Relaxed structures: Ta3Al

The outermost plane of Al on both faces of a (010) film of Ta3Al was replaced by Si, Ga or In. The film has 16 atoms in its cell. They relaxed, at the in-plane lattice that an earlier step gave it.

A (010) film of Ta3Al, about 10 Å thick (on the ordered crystal's own axes), relaxed in PBEsol:
16
Lattice="4.6565 0 0 0 6.1641 0 0 0 20.4703" pbc="T T F"
Ta 1.164 1.511 6.639
Ta 1.164 4.653 6.639
Al 3.492 3.082 6.761
Ta 3.492 0 6.862
Al 1.164 0 8.867
Ta 1.164 3.082 8.982
Ta 3.492 1.509 9.16
Ta 3.492 4.655 9.16
Ta 1.164 1.509 11.31
Ta 1.164 4.655 11.31
Ta 3.492 3.082 11.488
Al 3.492 0 11.604
Ta 1.164 0 13.609
Al 1.164 3.082 13.71
Ta 3.492 1.511 13.832
Ta 3.492 4.653 13.832

A (010) film of Ta3Al, about 10 Å thick (on the ordered crystal's own axes), with Si for the outermost Al, relaxed in PBEsol:
16
Lattice="4.6565 0 0 0 6.1641 0 0 0 20.1937" pbc="T T F"
Ta 1.164 1.6 6.574
Ta 1.164 4.564 6.574
Ta 3.492 0 6.666
Si 3.492 3.082 6.661
Al 1.164 0 8.748
Ta 1.164 3.082 8.89
Ta 3.492 1.507 8.983
Ta 3.492 4.657 8.983
Ta 1.164 1.507 11.211
Ta 1.164 4.657 11.211
Ta 3.492 3.082 11.304
Al 3.492 0 11.446
Ta 1.164 0 13.527
Si 1.164 3.082 13.532
Ta 3.492 1.6 13.62
Ta 3.492 4.564 13.62

A (010) film of Ta3Al, about 10 Å thick (on the ordered crystal's own axes), with Ga for the outermost Al, relaxed in PBEsol:
16
Lattice="4.6565 0 0 0 6.1641 0 0 0 20.1937" pbc="T T F"
Ta 1.164 1.535 6.541
Ta 1.164 4.629 6.541
Ga 3.492 3.082 6.577
Ta 3.492 0 6.711
Al 1.164 0 8.751
Ta 1.164 3.082 8.866
Ta 3.492 1.513 9
Ta 3.492 4.651 9
Ta 1.164 1.513 11.194
Ta 1.164 4.651 11.194
Ta 3.492 3.082 11.327
Al 3.492 0 11.443
Ta 1.164 0 13.483
Ga 1.164 3.082 13.617
Ta 3.492 1.535 13.653
Ta 3.492 4.629 13.653

A (010) film of Ta3Al, about 10 Å thick (on the ordered crystal's own axes), with In for the outermost Al, relaxed in PBEsol:
16
Lattice="4.6565 0 0 0 6.1641 0 0 0 20.1937" pbc="T T F"
In 3.492 3.082 5.942
Ta 3.492 0 6.644
Ta 1.164 1.529 6.637
Ta 1.164 4.635 6.637
Al 1.164 0 8.892
Ta 3.492 1.551 8.906
Ta 1.164 3.082 8.923
Ta 3.492 4.613 8.906
Al 3.492 0 11.302
Ta 1.164 1.551 11.288
Ta 3.492 3.082 11.271
Ta 1.164 4.613 11.288
Ta 1.164 0 13.549
Ta 3.492 1.529 13.556
Ta 3.492 4.635 13.556
In 1.164 3.082 14.251
